Crystal record: Na6Te2O8FCl (Fm-3m)

Na6Te2O8FCl was built from Na6S2O8FCl (Fm-3m) by replacing S by Te.

We optimised the atoms and lattice with plane-wave PBEsol in GPAW, keeping the symmetry. We then ran the hybrid HSE06 (VASP) on the result. For comparison we relaxed it with the machine-learned potential SevenNet-l3i5.

Computing times, on virtual CPUs of a shared server
Method | k-points | One run
PBEsol (GPAW) | 4×4×4 | 3.9 min on 2 CPUs
MS2 (VASP) | 4×4×4 | not given
HSE06 (VASP) | 2×2×2 | not given
SevenNet-l3i5 | n/a | 1.2 s on 1 CPU
One run is the wall time to compute the 18-atom cell from scratch, at fixed geometry with those k-points, plus any analysis of its bands, orbitals and charges, which differs between methods.

Spin-orbit coupling is left out of the properties listed below, though the crystal holds Te.

The crystal is cubic (Fm-3m). Its primitive cell in extended XYZ format, in Å:
18
Lattice="0 5.3648 5.3648 5.3648 0 5.3648 5.3648 5.3648 0" pbc="T T T"
O 3.734 1.631 3.734
O 6.996 6.996 9.099
O 9.099 9.099 9.099
O 9.099 6.996 6.996
O 1.631 1.631 1.631
O 1.631 3.734 3.734
O 3.734 3.734 1.631
O 6.996 9.099 6.996
F 0 0 0
Na 2.275 5.365 5.365
Na 5.365 2.275 5.365
Na 5.365 5.365 2.275
Na 8.454 5.365 5.365
Na 5.365 5.365 8.454
Na 5.365 8.454 5.365
Te 8.047 8.047 8.047
Te 2.682 2.682 2.682
Cl 5.365 5.365 5.365

Property | Method and value
Band gap (eV) | PBEsol gives 2.95, HSE06 gives 4.77
Formation energy (eV/atom) | PBEsol gives −1.605, SevenNet-l3i5 gives −1.573
Volume per atom (Å³) | PBEsol gives 17.16, SevenNet-l3i5 gives 17.81
Bulk modulus (GPa) | SevenNet-l3i5 gives 30
Harmonic-mean electron mass (m_e) | PBEsol gives 0.568
Highest TO phonon at Γ (cm⁻¹) | PBEsol gives 808, SevenNet-l3i5 gives 776

In PBEsol the gap is nearly direct; the valence edge is mainly O p.

At 0 K, PBEsol finds no imaginary vibration at the zone centre.